Trigonal SnVMoSe6 from first principles

The starting structure is that of SnSe2 (P-3m1), with 1/3 of the Sn replaced by Mo and 1/3 of the Sn replaced by V in one ordered arrangement.

How was it computed?
We optimised the atoms and lattice with plane-wave rev-vdW-DF2 in VASP, keeping the symmetry.

Computing times, on virtual CPUs of a shared server
Method | k-points | One run
rev-vdW-DF2 (VASP) | 10×10×2 | 2.5 min on 12 CPUs
r2SCAN+rVV10 (VASP) | 10×10×2 | 14 min on 4 CPUs
One run is the wall time to compute the 9-atom cell from scratch, at fixed geometry with those k-points, plus any analysis of its bands, orbitals and charges, which differs between methods.

A machine-learned potential finds that this structure, once disturbed, distorts and gains at least 49 meV per atom. The density of states is a broadened average over interpolated bands, and can be 20% or more from the value at the Fermi level itself. The orbitals' densities at the program's own Fermi level add up to more than the rev-vdW-DF2 density of states. Two such values in three are over 10% too low, and some by half. The spins were started parallel, and another order may lie lower.

Where are the atoms?
The crystal is trigonal (P3m1). Its primitive cell in fractional coordinates:
a, b, c = 3.561, 3.561, 18.135 Å; α, β, γ = 90°, 90°, 120°
V 0 0 0.6612
Se 0.6667 0.3333 0.2525
Se 0.3333 0.6667 0.0932
Se 0.6667 0.3333 0.5797
Se 0.3333 0.6667 0.4265
Se 0.6667 0.3333 0.9056
Se 0.3333 0.6667 0.7424
Mo 0 0 0.3396
Sn 0 0 0.9992

What does the calculation predict?
Formation energy (eV/atom): rev-vdW-DF2 gives −0.408
Spin moment per atom (μB): rev-vdW-DF2 gives 0.12
Volume per atom (Å³): rev-vdW-DF2 gives 22.13
Density of states at E_F (states/eV per atom): rev-vdW-DF2 gives 0.38

It has no band gap in rev-vdW-DF2, and the states at the Fermi level are mainly V d, Mo d and Se p.